Magnetic moments of NdMnO3 (Pnma)

The starting structure is Materials Project mp-20852.

VASP relaxed the atoms and the lattice in PBE+U, with PBE PAW potentials (O, Mn_pv, Nd_3), a 520 eV cutoff, Gaussian smearing of 0.05 eV, U = 3.9 eV on Mn d and 4×3×4 k-points along the computed cell's own vectors. r2SCAN was run once at that geometry, with no U, from the same starting spins. The spins are collinear and spin–orbit coupling is left out, so no moment has an orbital part. An atom's moment is the part within a sphere round it, so the atoms' moments needn't add up to the cell's. In a test, such moments on V to Ni lay typically 0.2 to 0.4 μB from measured ordered moments. In a test, a search of spin orders like the one below ended with antiparallel spins for three in four known antiferromagnets, and with parallel ones for seven in eight ferromagnets.

Computing times, on virtual CPUs of a shared server
Method | k-points | Work | Runs | Total CPU time
PBE+U (VASP) | 4×3×4 | 1 cell of 20 atoms, relaxed | 4 | 70 min
r2SCAN (VASP) | 4×3×4 | 1 cell of 20 atoms, fixed geometry | 1 | 40 min
A total includes any relaxation, mostly from another method's geometry, and further runs for band edges, spin states, other properties or references, whose cells and meshes can differ.

The 4f electrons of Nd are frozen in the core, as in Nd³⁺, so no computed moment includes theirs. By Hund's rules the free ion has 3.27 μB, from spin and orbit together, and a crystal's field can lower that. The PBE+U formation energy is against the pure elements, each relaxed by the same method but with no U on Mn. It includes the fitted corrections of Wang et al. (2021) that the Materials Project uses: −0.687 eV for each O and −1.668 eV for each Mn. In a test on known compounds, such values lay typically 0.05 eV per atom from measured enthalpies, and over 0.18 in one case of ten. It doesn't show whether the crystal is stable against other compounds.

The crystal is orthorhombic, Pnma (No. 62), with a = 5.948 Å, b = 7.648 Å, c = 5.475 Å. These and the sites are of the conventional cell, and the computed one has 20 atoms.

Element | Site | Position | Spin moment in PBE+U, without the 4f electrons of Nd (μB) | Spin moment in r2SCAN, without the 4f electrons of Nd (μB)
O | 4c | 0.0276, 1/4, 0.4025 | −0.03 | 0.01
O | 8d | 0.1804, 0.0482, 0.7885 | 0.01 | 0.04
Mn | 4b | 0, 0, 1/2 | 3.88 | 3.75
Nd | 4c | 0.0749, 3/4, 0.0159 | 0.01 | 0.01

Net spin moment of the 20-atom cell, without the 4f electrons of Nd: PBE+U gives 16.00 μB, r2SCAN gives 16.00 μB
Formation energy: PBE+U gives −2.970 eV/atom
Volume: PBE+U gives 12.45 Å³ per atom

In PBE+U the state given has parallel spins, and a gap at the computed k-points. Its spins started with sizes of 5 μB on Mn. The crystal was first relaxed from a start with parallel spins, and two other patterns of signs were then tried at that geometry. The first state is the one given. The nearest other had antiparallel spins that cancel, and lay 10 meV per atom of Mn above it. An order that wasn't tried may lie lower. The relaxation kept the symmetry of the atoms and their starting spins. Any distortions of under 0.02 Å were then averaged out.

The measured lattice constant c is 5.415 Å at 295 K (Hemberger et al., 2004; the middle of 4 reports), while PBE+U gives 5.475 Å. The measured lattice constant a is 5.837 Å at 295 K (Hemberger et al., 2004; the middle of 4 reports), while PBE+U gives 5.948 Å. The measured lattice constant b is 7.548 Å at 295 K (Hemberger et al., 2004; the middle of 4 reports), while PBE+U gives 7.648 Å. The measured magnetic order is antiferromagnetic (quoted by “Paramagnetic Collective Electronic Mode and Low Temperature Hybrid Modes in the Far Infrared Dynamics of Orthorhombic NdMnO3”, 2013; one of 2 reports). The measured ordered moment of Mn is 3.22 μB at 2 K (Muñoz et al., 2000; it includes the orbital moment). The measured ordered moment of Nd is 1.2 μB at 2 K (Muñoz et al., 2000; it includes the orbital moment).